Relaxed structures: Cr2SbTe6

In Cr2SbTe6, every Sb atom was replaced by As, Nb or Bi. Each began in the structure of Cr2SbTe6, and the atoms and the lattice relaxed within its symmetry.

Cr2SbTe6 (P-31m), spin-polarized, relaxed in LDA (GPAW):
{"group": "P-31m", "cell": {"a": 6.91, "c": 5.58}, "sites": [["Cr", "2c", "1/3", "2/3", 0], ["Sb", "1a", 0, 0, 0], ["Te", "6k", 0, 0.3675, 0.2638]]}

Cr2SbTe6 (P-31m), spin-polarized, relaxed in r2SCAN+rVV10 (VASP):
{"group": "P-31m", "cell": {"a": 7.084, "c": 5.786}, "sites": [["Cr", "2c", "1/3", "2/3", 0], ["Sb", "1a", 0, 0, 0], ["Te", "6k", 0, 0.3613, 0.2613]]}

Cr2AsTe6 (P-31m), spin-polarized, relaxed in LDA (GPAW):
{"group": "P-31m", "cell": {"a": 6.747, "c": 5.544}, "sites": [["As", "1a", 0, 0, 0], ["Cr", "2c", "1/3", "2/3", 0], ["Te", "6k", 0, 0.3554, 0.2631]]}

Cr2AsTe6 (P-31m), spin-polarized, relaxed in r2SCAN+rVV10 (VASP):
{"group": "P-31m", "cell": {"a": 6.939, "c": 5.739}, "sites": [["As", "1a", 0, 0, 0], ["Cr", "2c", "1/3", "2/3", 0], ["Te", "6k", 0, 0.3511, 0.259]]}

Cr2NbTe6 (P-31m), spin-polarized, not the ground state, unstable to distortion according to a learned potential, relaxed in LDA (GPAW):
{"group": "P-31m", "cell": {"a": 6.265, "c": 6.295}, "sites": [["Cr", "2c", "1/3", "2/3", 0], ["Nb", "1a", 0, 0, 0], ["Te", "6k", 0, 0.3466, 0.2638]]}

Cr2NbTe6 (P-31m), spin-polarized, not the ground state, unstable to distortion according to a learned potential, relaxed in r2SCAN+rVV10 (VASP):
{"group": "P-31m", "cell": {"a": 6.602, "c": 6.502}, "sites": [["Cr", "2c", "1/3", "2/3", 0], ["Nb", "1a", 0, 0, 0], ["Te", "6k", 0, 0.3402, 0.2534]]}

Cr2BiTe6 (P-31m), spin-polarized, relaxed in LDA (GPAW):
{"group": "P-31m", "cell": {"a": 6.999, "c": 5.592}, "sites": [["Bi", "1a", 0, 0, 0], ["Cr", "2c", "1/3", "2/3", 0], ["Te", "6k", 0, 0.376, 0.2643]]}

Cr2BiTe6 (P-31m), spin-polarized, relaxed in r2SCAN+rVV10 (VASP):
{"group": "P-31m", "cell": {"a": 7.204, "c": 5.712}, "sites": [["Bi", "1a", 0, 0, 0], ["Cr", "2c", "1/3", "2/3", 0], ["Te", "6k", 0, 0.3704, 0.2657]]}

Cr2AsTe6 (P-31m), held on the lattice of Cr2SbTe6, spin-polarized, relaxed in PBEsol (VASP):
{"group": "P-31m", "cell": {"a": 7.004, "c": 5.644}, "sites": [["As", "1a", 0, 0, 0], ["Cr", "2c", "1/3", "2/3", 0], ["Te", "6k", 0, 0.3553, 0.2556]]}

Cr2AsTe6 (P-31m), held on the lattice of Cr2SbTe6, spin-polarized, relaxed in LDA (GPAW):
{"group": "P-31m", "cell": {"a": 6.91, "c": 5.582}, "sites": [["As", "1a", 0, 0, 0], ["Cr", "2c", "1/3", "2/3", 0], ["Te", "6k", 0, 0.3565, 0.2564]]}

Cr2AsTe6 (P-31m), held on the lattice of Cr2SbTe6, spin-polarized, relaxed in r2SCAN+rVV10 (VASP):
{"group": "P-31m", "cell": {"a": 7.083, "c": 5.786}, "sites": [["As", "1a", 0, 0, 0], ["Cr", "2c", "1/3", "2/3", 0], ["Te", "6k", 0, 0.3514, 0.2528]]}
